Relaxed structures: MoRe3S4Te4

In MoRe3S4Te4, one Mo atom in 4 was replaced by Al, Sb or Bi. All runs used one cell of 48 atoms, in which the atoms and the lattice relaxed.

Al substituting for Mo in MoRe3S4Te4 (R3m), 1 in 4, relaxed in r2SCAN:
{"group": "R3m", "cell": {"a": 14.208, "c": 18.285}, "sites": [["Al", "3a", 0, 0, 0.8765], ["Mo", "9b", 0.0022, 0.5011, 0.9059], ["Re", "9b", 0.0641, 0.1283, 0.0449], ["Re", "9b", 0.2041, 0.1021, 0.6954], ["Re", "18c", 0.0369, 0.2689, 0.366], ["S", "3a", 0, 0, 0.139], ["S", "9b", 0.0797, 0.1594, 0.294], ["S", "9b", 0.1511, 0.0756, 0.9588], ["S", "9b", 0.1681, 0.3363, 0.4576], ["S", "18c", 0.0063, 0.2556, 0.6239], ["Te", "3a", 0, 0, 0.6248], ["Te", "9b", 0.0057, 0.5028, 0.6329], ["Te", "9b", 0.0852, 0.1704, 0.7792], ["Te", "9b", 0.1717, 0.0859, 0.4561], ["Te", "18c", 0.0017, 0.2531, 0.1243]]}

Al substituting for Mo in MoRe3S4Te4 (R3m), 1 in 4, relaxed in PBEsol:
{"group": "R3m", "cell": {"a": 14.058, "c": 18.034}, "sites": [["Al", "3a", 0, 0, 0.8759], ["Mo", "9b", 0.0023, 0.5011, 0.905], ["Re", "9b", 0.0645, 0.1289, 0.0451], ["Re", "9b", 0.2036, 0.1018, 0.6954], ["Re", "18c", 0.0363, 0.2686, 0.366], ["S", "3a", 0, 0, 0.1407], ["S", "9b", 0.0786, 0.1573, 0.2933], ["S", "9b", 0.153, 0.0765, 0.9584], ["S", "9b", 0.1682, 0.3364, 0.4592], ["S", "18c", 0.0083, 0.2568, 0.6232], ["Te", "3a", 0, 0, 0.6241], ["Te", "9b", 0.0059, 0.5029, 0.6322], ["Te", "9b", 0.0863, 0.1727, 0.7792], ["Te", "9b", 0.1708, 0.0854, 0.4567], ["Te", "18c", 0.0008, 0.253, 0.1251]]}

Sb substituting for Mo in MoRe3S4Te4 (R3m), 1 in 4, relaxed in r2SCAN:
{"group": "R3m", "cell": {"a": 14.29, "c": 18.368}, "sites": [["Mo", "9b", 0.0025, 0.5012, 0.9059], ["Re", "9b", 0.0649, 0.1298, 0.0476], ["Re", "9b", 0.2045, 0.1022, 0.6941], ["Re", "18c", 0.037, 0.269, 0.3657], ["S", "3a", 0, 0, 0.1402], ["S", "9b", 0.0802, 0.1604, 0.2942], ["S", "9b", 0.1547, 0.0773, 0.9666], ["S", "9b", 0.1685, 0.337, 0.4563], ["S", "18c", 0.0053, 0.256, 0.6233], ["Sb", "3a", 0, 0, 0.8662], ["Te", "3a", 0, 0, 0.6243], ["Te", "9b", 0.0058, 0.5029, 0.634], ["Te", "9b", 0.0898, 0.1795, 0.7733], ["Te", "9b", 0.1729, 0.0864, 0.4553], ["Te", "18c", 0.0025, 0.2534, 0.1256]]}

Sb substituting for Mo in MoRe3S4Te4 (R3m), 1 in 4, relaxed in PBEsol:
{"group": "R3m", "cell": {"a": 14.136, "c": 18.12}, "sites": [["Mo", "9b", 0.0024, 0.5012, 0.9051], ["Re", "9b", 0.0652, 0.1303, 0.0479], ["Re", "9b", 0.204, 0.102, 0.6941], ["Re", "18c", 0.0364, 0.2687, 0.3658], ["S", "3a", 0, 0, 0.142], ["S", "9b", 0.0792, 0.1583, 0.2936], ["S", "9b", 0.1562, 0.0781, 0.9659], ["S", "9b", 0.1686, 0.3371, 0.4579], ["S", "18c", 0.0073, 0.2572, 0.6226], ["Sb", "3a", 0, 0, 0.866], ["Te", "3a", 0, 0, 0.6237], ["Te", "9b", 0.0062, 0.5031, 0.6334], ["Te", "9b", 0.0911, 0.1822, 0.773], ["Te", "9b", 0.1718, 0.0859, 0.456], ["Te", "18c", 0.0016, 0.2535, 0.1262]]}

Bi substituting for Mo in MoRe3S4Te4 (R3m), 1 in 4, relaxed in r2SCAN:
{"group": "R3m", "cell": {"a": 14.284, "c": 18.555}, "sites": [["Bi", "3a", 0, 0, 0.8664], ["Mo", "9b", 0.0029, 0.5014, 0.9059], ["Re", "9b", 0.0653, 0.1306, 0.0497], ["Re", "9b", 0.2048, 0.1024, 0.6926], ["Re", "18c", 0.0369, 0.2688, 0.3652], ["S", "3a", 0, 0, 0.1412], ["S", "9b", 0.0802, 0.1603, 0.2942], ["S", "9b", 0.1584, 0.0792, 0.9725], ["S", "9b", 0.1689, 0.3379, 0.4545], ["S", "18c", 0.005, 0.2566, 0.6228], ["Te", "3a", 0, 0, 0.6232], ["Te", "9b", 0.0068, 0.5034, 0.6346], ["Te", "9b", 0.091, 0.1821, 0.7694], ["Te", "9b", 0.1726, 0.0863, 0.4546], ["Te", "18c", 0.0032, 0.2552, 0.1262]]}

Bi substituting for Mo in MoRe3S4Te4 (R3m), 1 in 4, relaxed in PBEsol:
{"group": "R3m", "cell": {"a": 14.128, "c": 18.289}, "sites": [["Bi", "3a", 0, 0, 0.8663], ["Mo", "9b", 0.0029, 0.5014, 0.9051], ["Re", "9b", 0.0655, 0.131, 0.0499], ["Re", "9b", 0.2043, 0.1022, 0.6927], ["Re", "18c", 0.0363, 0.2685, 0.3653], ["S", "3a", 0, 0, 0.1431], ["S", "9b", 0.0791, 0.1582, 0.2936], ["S", "9b", 0.1599, 0.08, 0.9714], ["S", "9b", 0.169, 0.338, 0.4562], ["S", "18c", 0.007, 0.2577, 0.6221], ["Te", "3a", 0, 0, 0.6228], ["Te", "9b", 0.0071, 0.5036, 0.634], ["Te", "9b", 0.0925, 0.1849, 0.7693], ["Te", "9b", 0.1718, 0.0859, 0.4555], ["Te", "18c", 0.0022, 0.2551, 0.1267]]}
